Trigonal TiNbGaC from first principles

The starting structure is a calculated one from the Open Quantum Materials Database.

We optimised the atoms and lattice with plane-wave PBEsol in our DFT code, keeping the symmetry. For comparison we relaxed it with the hybrid HSE06 (our DFT code) and the machine-learned potential PET-MAD-S 1.6.

Computing times, on virtual CPUs of a shared AMD EPYC server
Method | k-points | One run
PBEsol (our DFT code) | 14×14×3 | 34 s on 1 CPU
r2SCAN (our DFT code) | 14×14×3 | 65 s on 1 CPU
mBEEF (VASP) | 14×14×3 | not given
HSEsol (our DFT code) | 11×11×3 | 84 s on 6 CPUs
HSE06 (our DFT code) | 11×11×3 | 98 s on 6 CPUs
PET-MAD-S 1.6 | n/a | under 1 s on 1 CPU
One run is the wall time to compute the 8-atom cell from scratch, at fixed geometry with those k-points, plus any analysis of its bands, orbitals and charges, which differs between methods.

The formation energy's elemental references include diamond-cubic C. The resistivity is only the part that phonons cause in a perfect, ordered crystal, by the Boltzmann equation with harmonic phonons and no thermal expansion. In tests, half of 74 compounds measured 1.1 to 2 times r2SCAN's value, or 1.2 to 2.1 times PBEsol's, in part from their defects. A quarter measured more, carbides often several times as much, and a few about a third less than was computed. The mean over directions is the inverse of the mean conductivity, and is near a polycrystal's value. HSE06 tends to make a metal's bands too wide and its moments too large, so a GGA is often nearer to measurement.

data_TiNbGaC
_symmetry_space_group_name_H-M 'P-3m1'
_symmetry_Int_Tables_number 164
_cell_length_a 3.078
_cell_length_b 3.078
_cell_length_c 13.434
_cell_angle_alpha 90
_cell_angle_beta 90
_cell_angle_gamma 120
loop_
_atom_site_label
_atom_site_fract_x
_atom_site_fract_y
_atom_site_fract_z
C1 0 0 0
C2 0 0 0.5
Ti1 0.3333 0.6667 0.0839
Ga1 0.6667 0.3333 0.244
Nb1 0.3333 0.6667 0.409

Property | PBEsol | HSE06 | PET-MAD-S 1.6
Formation energy (eV/atom) | −0.733 | −0.802 | −0.762
Volume per atom (Å³) | 13.78 | 13.89 | 14.05
Resistivity from phonons at 300 K (mean over directions), in μΩ cm | 31.3 | n/a | n/a
Bulk modulus (GPa) | 169 | n/a | 159

It has no band gap in PBEsol, and the states at the Fermi level are mainly Nb d and Ti d. It has none in HSEsol or HSE06 either.

At 0 K, PBEsol finds no imaginary vibration in a supercell of 400 atoms.